Relaxed structures: YAlO3

The amount of N in YAlO3 was varied, by putting it in place of one O atom (next to 2 Al and 2 Y) in cells of 70, 40 and 10 atoms. In each cell the atoms and the lattice relaxed.

N substituting for O (next to 2 Al and 2 Y) in YAlO3 (R32), 2.38% N, spin-polarized, relaxed in r2SCAN (our DFT code):
70
Lattice="-6.1897 -4.5949 -5.3445 1.5475 4.6146 -8.034 7.7218 -4.5845 -2.6636" pbc="T T T"
O 3.086 -4.564 -14.194
Al 1.539 -3.671 -13.36
O 0.313 -2.266 -12.674
O 2.745 -2.285 -12.643
O 6.177 -2.274 -12.091
O 1.48 -4.573 -11.606
O -1.609 0.025 -11.624
O 1.583 0.031 -11.625
O 4.637 0.01 -11.529
Y 3.072 -6.094 -10.697
Al -0.005 -5.469 -10.684
Y 3.085 -3.041 -10.665
Y -0.023 -1.502 -10.704
Al -3.104 -0.876 -10.7
Al 6.18 -0.872 -10.697
Al 3.083 0.924 -10.711
Y -0.001 1.564 -10.715
O 1.213 -6.877 -9.979
O -4.323 -2.286 -9.999
O -1.89 -2.272 -9.991
O 4.96 -2.272 -9.975
O 1.872 2.333 -10.014
O 1.517 -2.27 -9.447
O 3.04 0.053 -8.981
O 0.042 -4.586 -8.929
O -3.045 0.02 -8.949
O 0.004 0.031 -8.863
O 6.236 0.041 -8.948
O 3.081 -4.57 -8.831
Al 1.553 -0.86 -8.07
Y 1.541 -7.653 -8.013
Y -1.542 -6.114 -8.014
Al 4.632 -5.478 -8.007
Al 1.5 -3.702 -7.98
Y -1.578 -3.056 -8.023
Y 4.669 -1.457 -8.006
Al -1.549 0.909 -8.026
Y 4.631 1.583 -8.045
Y 1.541 3.084 -8.033
O 3.411 -6.882 -7.302
O 0.288 -2.294 -7.323
N 2.742 -2.282 -7.329
O -0.326 2.318 -7.318
O -3.119 -2.289 -6.755
O 3.086 2.314 -6.761
O -0.004 -6.892 -6.74
O 6.19 -2.285 -6.749
O -4.589 -4.599 -6.263
O -1.597 0.001 -6.279
O 1.608 0.002 -6.28
O -1.568 -4.597 -6.178
O 1.46 -4.616 -6.239
O 4.703 -4.613 -6.245
O 4.657 0.045 -6.176
Y 0.009 -1.532 -5.354
Al 3.097 0.908 -5.357
Y 0.002 1.52 -5.358
Y 3.065 -6.153 -5.325
Al -0.015 -5.485 -5.332
Al -3.099 -3.7 -5.348
Al 6.189 -3.69 -5.343
Y 3.117 -3.11 -5.325
O -1.869 -2.303 -4.663
O 4.969 -2.28 -4.645
O 1.553 -2.302 -4.09
O 6.127 -4.585 -3.585
O 3.038 0.011 -3.604
O 0.008 0.004 -3.509
Al 1.551 -0.889 -2.681
O 2.768 -2.283 -1.988

N substituting for O (next to 2 Al and 2 Y) in YAlO3 (R32), 2.38% N, spin-polarized, relaxed in PBEsol (our DFT code):
70
Lattice="-6.171 -4.5943 -5.3308 1.5428 4.6139 -8.0132 7.7013 -4.5866 -2.6577" pbc="T T T"
O 3.081 -4.564 -14.172
Al 1.539 -3.678 -13.325
O 0.309 -2.269 -12.638
O 2.743 -2.287 -12.607
O 6.157 -2.276 -12.067
O 1.491 -4.578 -11.573
O -1.593 0.029 -11.585
O 1.568 0.031 -11.589
O 4.623 0.008 -11.512
Y 3.07 -6.095 -10.675
Al -0.003 -5.467 -10.658
Y -0.026 -1.496 -10.678
Al -3.093 -0.868 -10.673
Al 6.164 -0.873 -10.669
Al 3.076 0.919 -10.686
Y 0 1.564 -10.685
Y 3.077 -3.044 -10.637
O 1.218 -6.877 -9.954
O -4.318 -2.284 -9.979
O -1.881 -2.27 -9.955
O 1.863 2.334 -9.984
O 4.944 -2.274 -9.945
O 1.506 -2.278 -9.433
O 3.041 0.049 -8.953
O 0.034 -4.589 -8.898
O -3.048 0.021 -8.92
O 0.003 0.03 -8.854
O 6.21 0.034 -8.918
O 3.076 -4.575 -8.823
Y 1.539 -7.657 -7.995
Y -1.536 -6.113 -7.995
Al 4.623 -5.478 -7.988
Al 1.503 -3.708 -7.962
Y -1.567 -3.062 -7.998
Y 4.642 -1.463 -7.984
Al 1.55 -0.859 -8.048
Al -1.544 0.904 -8.007
Y 4.622 1.571 -8.026
Y 1.541 3.086 -8.009
O 3.4 -6.884 -7.282
O 0.287 -2.288 -7.3
N 2.73 -2.286 -7.314
O -0.318 2.314 -7.301
O -0.004 -6.896 -6.729
O -3.109 -2.292 -6.744
O 6.168 -2.286 -6.738
O 3.087 2.318 -6.749
O -1.581 0 -6.258
O 1.595 0.006 -6.259
O -4.584 -4.601 -6.238
O -1.561 -4.599 -6.173
O 1.468 -4.618 -6.218
O 4.68 -4.615 -6.225
O 4.644 0.043 -6.17
Y 3.057 -6.147 -5.313
Al -0.015 -5.483 -5.317
Al -3.089 -3.705 -5.333
Al 6.171 -3.697 -5.329
Y 3.106 -3.108 -5.32
Y 0.014 -1.525 -5.336
Al 3.09 0.907 -5.341
Y -0.006 1.523 -5.344
O -1.855 -2.303 -4.649
O 4.95 -2.285 -4.63
O 1.552 -2.302 -4.084
O 6.123 -4.589 -3.571
O 3.039 0.014 -3.586
O 0.007 0.005 -3.512
Al 1.548 -0.885 -2.671
O 2.766 -2.284 -1.978

N substituting for O (next to 2 Al and 2 Y) in YAlO3 (R32), 4.17% N, spin-polarized, relaxed in r2SCAN (our DFT code):
{"group": "C2", "cell": {"a": 11.129, "b": 10.718, "c": 7.679, "beta": 92.73}, "sites": [["Al", "4c", 0.1011, 0.0005, 0.397], ["Al", "4c", 0.1049, 0.4988, 0.4019], ["Al", "4c", 0.1481, 0.2501, 0.1012], ["Al", "4c", 0.1481, 0.7502, 0.1017], ["N", "2b", 0, 0.6293, 0.5], ["O", "2a", 0, 0.3275, 0], ["O", "2a", 0, 0.8282, 0], ["O", "2b", 0, 0.1312, 0.5], ["O", "4c", 0.0645, 0.9342, 0.6326], ["O", "4c", 0.0663, 0.4322, 0.6331], ["O", "4c", 0.0855, 0.0871, 0.172], ["O", "4c", 0.0856, 0.5871, 0.1732], ["O", "4c", 0.1631, 0.3364, 0.3291], ["O", "4c", 0.1656, 0.8373, 0.3257], ["O", "4c", 0.1836, 0.6854, 0.8668], ["O", "4c", 0.1854, 0.1828, 0.8707], ["O", "4c", 0.2465, 0.0763, 0.4995], ["O", "4c", 0.2487, 0.3817, 0.0007], ["Y", "4c", 0.1106, 0.5014, 0.8888], ["Y", "4c", 0.1111, 0.9989, 0.8908], ["Y", "4c", 0.1375, 0.2483, 0.6142], ["Y", "4c", 0.1429, 0.7532, 0.6071]]}

N substituting for O (next to 2 Al and 2 Y) in YAlO3 (R32), 4.17% N, spin-polarized, relaxed in PBEsol (our DFT code):
{"group": "C2", "cell": {"a": 11.119, "b": 10.685, "c": 7.669, "beta": 92.88}, "sites": [["Al", "4c", 0.1013, 0.0004, 0.3967], ["Al", "4c", 0.105, 0.4992, 0.4014], ["Al", "4c", 0.1479, 0.2502, 0.1017], ["Al", "4c", 0.1479, 0.7505, 0.1019], ["N", "2b", 0, 0.6289, 0.5], ["O", "2a", 0, 0.329, 0], ["O", "2a", 0, 0.8294, 0], ["O", "2b", 0, 0.1319, 0.5], ["O", "4c", 0.0648, 0.934, 0.6331], ["O", "4c", 0.0659, 0.4313, 0.634], ["O", "4c", 0.0849, 0.0866, 0.1708], ["O", "4c", 0.0851, 0.5866, 0.172], ["O", "4c", 0.1642, 0.336, 0.33], ["O", "4c", 0.1658, 0.8367, 0.3271], ["O", "4c", 0.1835, 0.685, 0.8667], ["O", "4c", 0.1851, 0.1829, 0.8696], ["O", "4c", 0.2467, 0.0773, 0.499], ["O", "4c", 0.2489, 0.3824, 0.0006], ["Y", "4c", 0.1103, 0.5012, 0.8888], ["Y", "4c", 0.1108, 0.9993, 0.8909], ["Y", "4c", 0.1385, 0.2482, 0.6126], ["Y", "4c", 0.1419, 0.7525, 0.6076]]}

N substituting for O (next to 2 Al and 2 Y) in YAlO3 (R32), 16.7% N, spin-polarized, relaxed in r2SCAN (our DFT code):
10
Lattice="-0.0273 0.077 -5.3591 -4.6821 0 -2.7032 1.6083 4.6259 2.6208" pbc="T T T"
O -4.671 0.08 -6.203
Y -3.094 3.188 -5.413
O -1.579 2.362 -4.154
Al -1.516 3.781 -2.78
Al -1.585 0.922 -2.661
O -2.806 2.341 -2.028
N -0.337 2.351 -2.02
O -1.445 4.623 -0.979
O -1.634 0 -0.943
Y 0.028 1.515 -0.008

N substituting for O (next to 2 Al and 2 Y) in YAlO3 (R32), 16.7% N, spin-polarized, relaxed in PBEsol (our DFT code):
10
Lattice="-0.0208 0.0714 -5.3441 -4.6594 0 -2.6901 1.5956 4.6258 2.6165" pbc="T T T"
O -4.64 0.075 -6.191
Y -3.084 3.182 -5.39
O -1.571 2.347 -4.142
Al -1.507 3.778 -2.759
Al -1.568 0.919 -2.653
O -2.798 2.35 -2.017
N -0.334 2.349 -2.012
O -1.448 4.622 -0.96
O -1.613 0 -0.932
Y 0.024 1.515 -0.013

N substituting for O (next to 2 Al and 2 Y) in YAlO3 (R32), 16.7% N, spin-polarized, relaxed in PBE (Quantum ESPRESSO):
10
Lattice="-0.0279 0.0802 -5.3841 -4.7046 0 -2.7162 1.6173 4.6753 2.6311" pbc="T T T"
O -4.694 0.08 -6.236
Y -3.114 3.226 -5.44
O -1.586 2.394 -4.184
Al -1.516 3.822 -2.794
Al -1.588 0.933 -2.668
O -2.827 2.361 -2.034
N -0.338 2.378 -2.031
O -1.453 4.676 -0.984
O -1.632 0 -0.942
Y 0.026 1.53 -0.014
